Relaxed structures: Cd4Se3S

The amount of In in Cd4Se3S was varied, by putting it in place of one Cd atom (next to 6 Se) in cells of 32, 16 and 8 atoms. In each cell the atoms and the lattice relaxed.

Cd4Se3S (Pm-3m), relaxed in LDA (GPAW):
{"group": "Pm-3m", "cell": {"a": 5.505}, "sites": [["Cd", "1b", 0.5, 0.5, 0.5], ["Cd", "3d", 0, 0, 0.5], ["S", "1a", 0, 0, 0], ["Se", "3c", 0, 0.5, 0.5]]}

In substituting for Cd (next to 6 Se) in Cd4Se3S (Pm-3m), 6.25% In, relaxed in r2SCAN (VASP):
{"group": "Im-3m", "cell": {"a": 11.284}, "sites": [["Cd", "6b", 0, 0, 0.5], ["Cd", "24h", 0, 0.2507, 0.2507], ["In", "2a", 0, 0, 0], ["S", "8c", 0.25, 0.25, 0.25], ["Se", "12d", 0, 0.25, 0.5], ["Se", "12e", 0, 0, 0.2461]]}

In substituting for Cd (next to 6 Se) in Cd4Se3S (Pm-3m), 6.25% In, relaxed in PBE (Quantum ESPRESSO):
{"group": "Im-3m", "cell": {"a": 11.364}, "sites": [["Cd", "6b", 0, 0, 0.5], ["Cd", "24h", 0, 0.2507, 0.2507], ["In", "2a", 0, 0, 0], ["S", "8c", 0.25, 0.25, 0.25], ["Se", "12d", 0, 0.25, 0.5], ["Se", "12e", 0, 0, 0.2464]]}

In substituting for Cd (next to 6 Se) in Cd4Se3S (Pm-3m), 12.5% In, relaxed in r2SCAN (VASP):
{"group": "Fm-3m", "cell": {"a": 11.297}, "sites": [["Cd", "4a", 0, 0, 0], ["Cd", "24d", 0, 0.25, 0.25], ["In", "4b", 0, 0, 0.5], ["S", "8c", 0.25, 0.25, 0.25], ["Se", "24e", 0, 0, 0.2512]]}

In substituting for Cd (next to 6 Se) in Cd4Se3S (Pm-3m), 12.5% In, relaxed in PBE (Quantum ESPRESSO):
{"group": "Fm-3m", "cell": {"a": 11.38}, "sites": [["Cd", "4a", 0, 0, 0], ["Cd", "24d", 0, 0.25, 0.25], ["In", "4b", 0, 0, 0.5], ["S", "8c", 0.25, 0.25, 0.25], ["Se", "24e", 0, 0, 0.251]]}

In substituting for Cd (next to 6 Se) in Cd4Se3S (Pm-3m), 25% In, relaxed in r2SCAN (VASP):
{"group": "Pm-3m", "cell": {"a": 5.668}, "sites": [["Cd", "3d", 0, 0, 0.5], ["In", "1b", 0.5, 0.5, 0.5], ["S", "1a", 0, 0, 0], ["Se", "3c", 0, 0.5, 0.5]]}

In substituting for Cd (next to 6 Se) in Cd4Se3S (Pm-3m), 25% In, relaxed in PBE (Quantum ESPRESSO):
{"group": "Pm-3m", "cell": {"a": 5.71}, "sites": [["Cd", "3d", 0, 0, 0.5], ["In", "1b", 0.5, 0.5, 0.5], ["S", "1a", 0, 0, 0], ["Se", "3c", 0, 0.5, 0.5]]}

In substituting for Cd (next to 6 Se) in Cd4Se3S (Pm-3m), 25% In, relaxed in LDA (GPAW):
{"group": "Pm-3m", "cell": {"a": 5.54}, "sites": [["Cd", "3d", 0, 0, 0.5], ["In", "1b", 0.5, 0.5, 0.5], ["S", "1a", 0, 0, 0], ["Se", "3c", 0, 0.5, 0.5]]}
